Tetragonal BaMgMnSn2 from first principles

The starting structure is that of BaMg2Sn2 (P4/nmm), with the Mg on one of its sites replaced by Mn.

Method
VASP relaxed the atoms and the lattice in PBE, with PBE PAW potentials (Mg, Mn_pv, Sn_d, Ba_sv_GW), a 520 eV cutoff, Gaussian smearing of 0.1 eV and 6×6×1 k-points along the computed cell's own vectors. The spins are collinear and spin–orbit coupling is left out, so no moment has an orbital part. An atom's moment is the part within a sphere round it, so the atoms' moments needn't add up to the cell's. In a test, such moments on V to Ni lay typically 0.2 to 0.4 μB from measured ordered moments. In a test, a search of spin orders like the one below ended with antiparallel spins for three in four known antiferromagnets, and with parallel ones for seven in eight ferromagnets.

Computing times, on virtual CPUs of a shared server
Method | k-points | Work | Runs | Total CPU time
PBE (VASP) | 6×6×1 | 1 cell of 20 atoms, relaxed | 9 | 9.9 h
A total includes any relaxation, mostly from another method's geometry, and further runs for band edges, spin states, other properties or references, whose cells and meshes can differ.

The PBE formation energy is against the pure elements, each relaxed by the same method, and has no fitted corrections. In a test on known compounds, such values lay typically 0.05 eV per atom from measured enthalpies, and over 0.18 in one case of ten. It doesn't show whether the crystal is stable against other compounds.

Structure
The crystal is tetragonal (P4/nmm). Its 20-atom cell in POSCAR format:
BaMgMnSn2
1.0
4.8283 0 0
0 4.8283 0
0 0 23.8969
Mg Mn Sn Ba
4 4 8 4
Direct
0.5 0.5 0
0 0 0
0.5 0 0.4297
0 0.5 0.5703
0 0 0.7487
0.5 0.5 0.7487
0 0 0.2513
0.5 0.5 0.2513
0.5 0 0.3098
0 0.5 0.6902
0 0 0.5
0.5 0.5 0.5
0.5 0 0.8065
0 0.5 0.1935
0.5 0 0.9305
0 0.5 0.0695
0 0.5 0.3715
0.5 0 0.6285
0 0.5 0.8671
0.5 0 0.1329

Spin moments in μB, in the same order of atoms:
PBE: 0.00 0.00 0.00 0.00 3.77 −3.77 3.77 −3.77 0.00 0.00 0.00 0.00 0.00 0.00 0.00 0.00 0.00 0.00 0.00 0.00

Results
Net spin moment of the 20-atom cell: PBE gives 0.00 μB
Formation energy: PBE gives −0.312 eV/atom
Volume: PBE gives 27.86 Å³ per atom

In PBE the state given has antiparallel spins that cancel, and no gap or one of under 0.1 eV. Its spins started with sizes of 4 μB on Mn. The crystal was first relaxed from a start with parallel spins, and two other patterns of signs were then tried at that geometry. The lower lay 141 meV per atom of Mn below the first state, so it was relaxed in its turn and is the one given. The first had parallel spins, with a net moment of 15.71 μB for this cell. An order that wasn't tried may lie lower. The relaxation kept the symmetry of the atoms and their starting spins. Any distortions of under 0.02 Å were then averaged out.